Relaxed structures: NiGe

Films of NiGe with (100) faces were cut to different thicknesses. Each has the bulk's composition, and bare surfaces. The in-plane lattice was held at the bulk's, and all atoms relaxed.

NiGe (Pnma), relaxed in r2SCAN+rVV10:
{"group": "Pnma", "cell": {"a": 5.307, "b": 3.429, "c": 5.78}, "sites": [["Ge", "4c", 0.19, 0.25, 0.4141], ["Ni", "4c", 0.0054, 0.25, 0.8084]]}

The (100) surface of NiGe (Pnma), 5.3 Å film, relaxed in PBEsol:
8
Lattice="3.4389 0 0 0 5.7346 0 0 0 17.6622" pbc="T T F"
Ge 2.579 4.541 6.468
Ni 2.579 2.271 7.63
Ni 0.86 3.957 7.868
Ge 0.86 0.7 8.012
Ge 2.579 3.568 9.65
Ni 2.579 1.09 9.794
Ni 0.86 5.138 10.032
Ge 0.86 1.674 11.194

The (100) surface of NiGe (Pnma), 5.3 Å film, relaxed in r2SCAN+rVV10:
8
Lattice="3.4292 0 0 0 5.7803 0 0 0 17.6622" pbc="T T F"
Ge 2.572 4.492 6.409
Ni 2.572 2.313 7.655
Ni 0.857 4.038 7.839
Ge 0.857 0.718 8.007
Ge 2.572 3.608 9.656
Ni 2.572 1.148 9.824
Ni 0.857 5.203 10.007
Ge 0.857 1.601 11.253

The (100) surface of NiGe (Pnma), 8.0 Å film, relaxed in r2SCAN+rVV10:
12
Lattice="3.4292 0 0 0 5.7803 0 0 0 20.3195" pbc="T T F"
Ge 2.572 5.226 6.557
Ni 2.572 1.745 7.505
Ni 0.857 3.917 7.577
Ge 0.857 0.499 8.406
Ge 2.572 3.368 9.163
Ni 2.572 1.055 10.144
Ni 0.857 4.726 10.176
Ge 0.857 2.413 11.156
Ge 2.572 5.281 11.914
Ni 2.572 1.863 12.742
Ni 0.857 4.036 12.815
Ge 0.857 0.554 13.762

The (100) surface of NiGe (Pnma), 10.6 Å film, relaxed in r2SCAN+rVV10:
16
Lattice="3.4292 0 0 0 5.7803 0 0 0 22.9768" pbc="T T F"
Ge 2.572 5.257 6.554
Ni 2.572 1.75 7.545
Ni 0.857 3.931 7.564
Ge 0.857 0.498 8.424
Ge 2.572 3.411 9.151
Ni 2.572 1.11 10.127
Ni 0.857 4.733 10.21
Ge 0.857 2.431 11.137
Ge 2.572 5.321 11.84
Ni 2.572 1.843 12.767
Ni 0.857 4 12.85
Ge 0.857 0.521 13.826
Ge 2.572 3.388 14.552
Ni 2.572 1.041 15.413
Ni 0.857 4.64 15.432
Ge 0.857 2.367 16.423
